Relaxed structures: Nb3Ru4Ga

One point defect at a time was put into Nb3Ru4Ga: Nb-on-Ga antisite; Nb vacancy (14-fold site). The perfect cell has 32 atoms. Its lattice was held, and the atoms relaxed.

Nb3Ru4Ga (R-3m), relaxed in PBEsol:
{"group": "R-3m", "cell": {"a": 4.364, "c": 21.688}, "sites": [["Ga", "3b", 0, 0, 0.5], ["Nb", "3a", 0, 0, 0], ["Nb", "6c", 0, 0, 0.2483], ["Ru", "6c", 0, 0, 0.1258], ["Ru", "6c", 0, 0, 0.3777]]}

Nb3Ru4Ga (R-3m), relaxed in r2SCAN+SOC:
{"group": "R-3m", "cell": {"a": 4.384, "c": 21.857}, "sites": [["Ga", "3b", 0, 0, 0.5], ["Nb", "3a", 0, 0, 0], ["Nb", "6c", 0, 0, 0.2479], ["Ru", "6c", 0, 0, 0.1259], ["Ru", "6c", 0, 0, 0.3781]]}

A neutral Nb-on-Ga antisite in Nb3Ru4Ga (R-3m), 32-atom cell, relaxed in r2SCAN (doubtful: the result may have an error that comes from the set-up or the analysis):
{"group": "R-3m", "cell": {"a": 8.771, "c": 21.843}, "sites": [["Ga", "9d", 0, 0.5, 0.5], ["Nb", "3a", 0, 0, 0], ["Nb", "3b", 0, 0, 0.5], ["Nb", "6c", 0, 0, 0.2438], ["Nb", "9e", 0, 0.5, 0], ["Nb", "18h", 0.008, 0.504, 0.7479], ["Ru", "6c", 0, 0, 0.1261], ["Ru", "6c", 0, 0, 0.3728], ["Ru", "18h", 0.0032, 0.5016, 0.1268], ["Ru", "18h", 0.0128, 0.5064, 0.3803]]}

A neutral Nb-on-Ga antisite in Nb3Ru4Ga (R-3m), 32-atom cell, relaxed in PBEsol (doubtful: the result may have an error that comes from the set-up or the analysis):
{"group": "R-3m", "cell": {"a": 8.728, "c": 21.688}, "sites": [["Ga", "9e", 0, 0.5, 0], ["Nb", "3a", 0, 0, 0], ["Nb", "3b", 0, 0, 0.5], ["Nb", "6c", 0, 0, 0.2558], ["Nb", "9d", 0, 0.5, 0.5], ["Nb", "18h", 0.0064, 0.5032, 0.2479], ["Ru", "6c", 0, 0, 0.1276], ["Ru", "6c", 0, 0, 0.3742], ["Ru", "18h", 0.0024, 0.5012, 0.6268], ["Ru", "18h", 0.0113, 0.5056, 0.88]]}

A neutral Nb-on-Ga antisite in Nb3Ru4Ga (R-3m), 32-atom cell, relaxed in r2SCAN+SOC (doubtful: the result may have an error that comes from the set-up or the analysis):
{"group": "R-3m", "cell": {"a": 8.769, "c": 21.857}, "sites": [["Ga", "9e", 0, 0.5, 0], ["Nb", "3a", 0, 0, 0], ["Nb", "3b", 0, 0, 0.5], ["Nb", "6c", 0, 0, 0.2563], ["Nb", "9d", 0, 0.5, 0.5], ["Nb", "18h", 0.0081, 0.504, 0.2478], ["Ru", "6c", 0, 0, 0.1273], ["Ru", "6c", 0, 0, 0.3739], ["Ru", "18h", 0.0035, 0.5017, 0.6269], ["Ru", "18h", 0.0131, 0.5066, 0.8805]]}

A neutral Nb vacancy (14-fold site) in Nb3Ru4Ga (R-3m), 32-atom cell, relaxed in r2SCAN (doubtful: the result may have an error that comes from the set-up or the analysis):
{"group": "R3m", "cell": {"a": 8.771, "c": 21.843}, "sites": [["Ga", "3a", 0, 0, 0.9988], ["Ga", "9b", 0.0085, 0.5043, 0.998], ["Nb", "3a", 0, 0, 0.4993], ["Nb", "3a", 0, 0, 0.747], ["Nb", "9b", 0.0002, 0.5001, 0.7461], ["Nb", "9b", 0.1669, 0.3338, 0.5875], ["Nb", "9b", 0.1727, 0.3454, 0.836], ["Ru", "3a", 0, 0, 0.1238], ["Ru", "3a", 0, 0, 0.3776], ["Ru", "3a", 0, 0, 0.6251], ["Ru", "3a", 0, 0, 0.8732], ["Ru", "9b", 0.0026, 0.5013, 0.376], ["Ru", "9b", 0.0045, 0.5022, 0.6241], ["Ru", "9b", 0.1674, 0.3348, 0.2083], ["Ru", "9b", 0.1684, 0.3367, 0.4586]]}

A neutral Nb vacancy (14-fold site) in Nb3Ru4Ga (R-3m), 32-atom cell, relaxed in PBEsol (doubtful: the result may have an error that comes from the set-up or the analysis):
{"group": "R3m", "cell": {"a": 8.728, "c": 21.688}, "sites": [["Ga", "3a", 0, 0, 0.0012], ["Ga", "9b", 0.1707, 0.3414, 0.3352], ["Nb", "3a", 0, 0, 0.2529], ["Nb", "3a", 0, 0, 0.5008], ["Nb", "9b", 0.0004, 0.5002, 0.7461], ["Nb", "9b", 0.0114, 0.5057, 0.4974], ["Nb", "9b", 0.1667, 0.3334, 0.587], ["Ru", "3a", 0, 0, 0.1269], ["Ru", "3a", 0, 0, 0.3749], ["Ru", "3a", 0, 0, 0.6231], ["Ru", "3a", 0, 0, 0.876], ["Ru", "9b", 0.0005, 0.5002, 0.1249], ["Ru", "9b", 0.0033, 0.5017, 0.8747], ["Ru", "9b", 0.1679, 0.3358, 0.9573], ["Ru", "9b", 0.1683, 0.3366, 0.7094]]}

A neutral Nb vacancy (14-fold site) in Nb3Ru4Ga (R-3m), 32-atom cell, relaxed in r2SCAN+SOC (doubtful: the result may have an error that comes from the set-up or the analysis):
{"group": "R3m", "cell": {"a": 8.769, "c": 21.857}, "sites": [["Ga", "3a", 0, 0, 0.0012], ["Ga", "9b", 0.1709, 0.3419, 0.3353], ["Nb", "3a", 0, 0, 0.253], ["Nb", "3a", 0, 0, 0.5007], ["Nb", "9b", 0.0005, 0.5002, 0.7459], ["Nb", "9b", 0.0119, 0.5059, 0.4973], ["Nb", "9b", 0.1668, 0.3337, 0.5872], ["Ru", "3a", 0, 0, 0.1267], ["Ru", "3a", 0, 0, 0.3748], ["Ru", "3a", 0, 0, 0.6225], ["Ru", "3a", 0, 0, 0.8761], ["Ru", "9b", 0.0013, 0.5007, 0.125], ["Ru", "9b", 0.0032, 0.5016, 0.8748], ["Ru", "9b", 0.168, 0.3359, 0.9574], ["Ru", "9b", 0.1689, 0.3378, 0.7092]]}
